Relaxed structures: IrRh8

Films of IrRh8 with (001) faces were cut to different thicknesses. Each has the bulk's composition, and bare surfaces. The in-plane lattice was held at the bulk's, and all atoms relaxed.

The (001) surface of IrRh8 (I4/mmm), 3.8 Å film, relaxed in r2SCAN:
18
Lattice="8.0715 0 0 0 8.0715 0 0 0 14.8926" pbc="T T F"
Rh 1.386 1.386 6.524
Rh 6.685 1.386 6.524
Rh 1.386 6.685 6.524
Rh 6.685 6.685 6.524
Rh 4.036 1.386 6.582
Rh 1.386 4.036 6.582
Rh 6.685 4.036 6.582
Rh 4.036 6.685 6.582
Ir 4.036 4.036 6.776
Ir 0 0 8.117
Rh 2.649 0 8.31
Rh 5.422 0 8.31
Rh 0 2.649 8.31
Rh 0 5.422 8.31
Rh 2.65 2.65 8.368
Rh 5.422 2.65 8.368
Rh 2.65 5.422 8.368
Rh 5.422 5.422 8.368

The (001) surface of IrRh8 (I4/mmm), 3.8 Å film, relaxed in PBEsol:
18
Lattice="8.0299 0 0 0 8.0299 0 0 0 14.8926" pbc="T T F"
Rh 1.372 1.372 6.534
Rh 6.658 1.372 6.534
Rh 1.372 6.658 6.534
Rh 6.658 6.658 6.534
Rh 4.015 1.373 6.586
Rh 1.373 4.015 6.586
Rh 6.657 4.015 6.586
Rh 4.015 6.657 6.586
Ir 4.015 4.015 6.743
Ir 0 0 8.15
Rh 2.642 0 8.306
Rh 5.387 0 8.306
Rh 0 2.642 8.306
Rh 0 5.387 8.306
Rh 2.643 2.643 8.359
Rh 5.387 2.643 8.359
Rh 2.643 5.387 8.359
Rh 5.387 5.387 8.359

The (001) surface of IrRh8 (I4/mmm), 5.7 Å film, relaxed in r2SCAN:
27
Lattice="8.0715 0 0 0 8.0715 0 0 0 16.7852" pbc="T T F"
Rh 1.341 1.341 6.571
Rh 6.73 1.341 6.571
Rh 4.036 1.378 6.56
Rh 1.378 4.036 6.56
Ir 4.036 4.036 6.609
Rh 6.694 4.036 6.56
Rh 1.341 6.73 6.571
Rh 4.036 6.694 6.56
Rh 6.73 6.73 6.571
Ir 0 0 8.393
Rh 2.7 0 8.393
Rh 5.372 0 8.393
Rh 0 2.7 8.393
Rh 2.679 2.679 8.393
Rh 5.392 2.679 8.393
Rh 0 5.372 8.393
Rh 2.679 5.392 8.393
Rh 5.392 5.392 8.393
Rh 1.341 1.341 10.214
Rh 6.73 1.341 10.214
Rh 4.036 1.378 10.225
Rh 1.378 4.036 10.225
Ir 4.036 4.036 10.177
Rh 6.694 4.036 10.225
Rh 1.341 6.73 10.214
Rh 4.036 6.694 10.225
Rh 6.73 6.73 10.214

The (001) surface of IrRh8 (I4/mmm), 5.7 Å film, relaxed in PBEsol:
27
Lattice="8.0299 0 0 0 8.0299 0 0 0 16.7852" pbc="T T F"
Rh 1.336 1.336 6.577
Rh 6.694 1.336 6.577
Rh 4.015 1.365 6.569
Rh 1.365 4.015 6.569
Ir 4.015 4.015 6.612
Rh 6.665 4.015 6.569
Rh 1.336 6.694 6.577
Rh 4.015 6.665 6.569
Rh 6.694 6.694 6.577
Ir 0 0 8.393
Rh 2.683 0 8.393
Rh 5.347 0 8.393
Rh 0 2.683 8.393
Rh 2.667 2.667 8.393
Rh 5.363 2.667 8.393
Rh 0 5.347 8.393
Rh 2.667 5.363 8.393
Rh 5.363 5.363 8.393
Rh 1.336 1.336 10.208
Rh 6.694 1.336 10.208
Rh 4.015 1.365 10.217
Rh 1.365 4.015 10.217
Ir 4.015 4.015 10.173
Rh 6.665 4.015 10.217
Rh 1.336 6.694 10.208
Rh 4.015 6.665 10.217
Rh 6.694 6.694 10.208

The (001) surface of IrRh8 (I4/mmm), 7.6 Å film, relaxed in r2SCAN:
36
Lattice="8.0715 0 0 0 8.0715 0 0 0 18.6778" pbc="T T F"
Rh 1.353 1.353 6.548
Rh 4.036 1.388 6.545
Rh 6.718 1.353 6.548
Rh 1.388 4.036 6.545
Rh 6.683 4.036 6.545
Rh 1.353 6.718 6.548
Rh 4.036 6.683 6.545
Rh 6.718 6.718 6.548
Ir 4.036 4.036 6.593
Ir 0 0 8.328
Rh 2.691 0 8.371
Rh 5.381 0 8.371
Rh 0 2.691 8.371
Rh 2.694 2.694 8.395
Rh 5.377 2.694 8.395
Rh 0 5.381 8.371
Rh 2.694 5.377 8.395
Rh 5.377 5.377 8.395
Rh 1.342 1.342 10.283
Rh 4.036 1.345 10.306
Rh 6.73 1.342 10.283
Rh 1.345 4.036 10.306
Ir 4.036 4.036 10.35
Rh 6.726 4.036 10.306
Rh 1.342 6.73 10.283
Rh 4.036 6.726 10.306
Rh 6.73 6.73 10.283
Ir 0 0 12.085
Rh 2.647 0 12.133
Rh 5.424 0 12.133
Rh 0 2.647 12.133
Rh 2.683 2.683 12.13
Rh 5.389 2.683 12.13
Rh 0 5.424 12.133
Rh 2.683 5.389 12.13
Rh 5.389 5.389 12.13

The (001) surface of IrRh8 (I4/mmm), 7.6 Å film, relaxed in PBEsol:
36
Lattice="8.0299 0 0 0 8.0299 0 0 0 18.6778" pbc="T T F"
Rh 1.345 1.345 6.561
Rh 6.685 1.345 6.561
Rh 4.015 1.373 6.559
Rh 1.373 4.015 6.559
Ir 4.015 4.015 6.6
Rh 6.657 4.015 6.559
Rh 1.345 6.685 6.561
Rh 4.015 6.657 6.559
Rh 6.685 6.685 6.561
Ir 0 0 8.34
Rh 2.676 0 8.375
Rh 5.354 0 8.375
Rh 0 2.676 8.375
Rh 2.68 2.68 8.396
Rh 5.35 2.68 8.396
Rh 2.68 5.35 8.396
Rh 5.35 5.35 8.396
Rh 0 5.354 8.375
Rh 1.335 1.335 10.282
Rh 4.015 1.339 10.303
Rh 6.695 1.335 10.282
Rh 1.339 4.015 10.303
Ir 4.015 4.015 10.338
Rh 6.691 4.015 10.303
Rh 1.335 6.695 10.282
Rh 4.015 6.691 10.303
Rh 6.695 6.695 10.282
Ir 0 0 12.078
Rh 2.642 0 12.118
Rh 5.388 0 12.118
Rh 0 2.642 12.118
Rh 2.67 2.67 12.117
Rh 5.36 2.67 12.117
Rh 0 5.388 12.118
Rh 2.67 5.36 12.117
Rh 5.36 5.36 12.117
